Crystal record: HfZrCuAl (F-43m)

This crystal was derived from HfZrNiAl (F-43m; itself made from Zr2TiAl by substitution) by replacing Ni by Cu.

The geometry is from PBEsol (GPAW, 600 eV cutoff) under symmetry constraints. Values from the machine-learned potential PET-OMat-S and PBE (VASP) follow a separate relaxation.

Computing times, on virtual CPUs of a shared server
Method | k-points | One run
PBEsol (GPAW) | 10×10×10 | 80 s on 2 CPUs
PBE (VASP) | 10×10×10 | not given
r2SCAN (VASP) | 10×10×10 | not given
PET-OMat-S | n/a | under 1 s on 1 CPU
One run is the wall time to compute the 4-atom cell from scratch, at fixed geometry with those k-points, plus any analysis of its bands, orbitals and charges, which differs between methods.

A machine-learned potential finds that this structure, once disturbed, distorts and gains at least 346 meV per atom. The density of states is a broadened average over interpolated bands, and can be 20% or more from the value at the Fermi level itself. The Fermi velocity is from interpolated bands, which at times puts it 10 to 20% too low.

The crystal is cubic (F-43m). Its primitive cell in extended XYZ format, in Å:
4
Lattice="0 3.2833 3.2833 3.2833 0 3.2833 3.2833 3.2833 0" pbc="T T T"
Al 0 0 0
Cu 4.925 4.925 4.925
Zr 1.642 1.642 1.642
Hf 3.283 3.283 3.283

At 0 K, PET-OMat-S finds it unstable against strain. In PBEsol it is unstable against its elements.

Method | Formation energy (eV/atom) | Volume per atom (Å³) | Density of states at E_F (states/eV per atom) | Mean Fermi velocity (10⁵ m/s)
PBEsol | 0.191 | 17.70 | 1.62 | 2.3
PET-OMat-S | 0.190 | 18.41 | n/a | n/a
PBE | 0.198 | 18.39 | 1.68 | 2.3

It has no band gap in PBEsol, and the states at the Fermi level are mainly Zr d and Hf d.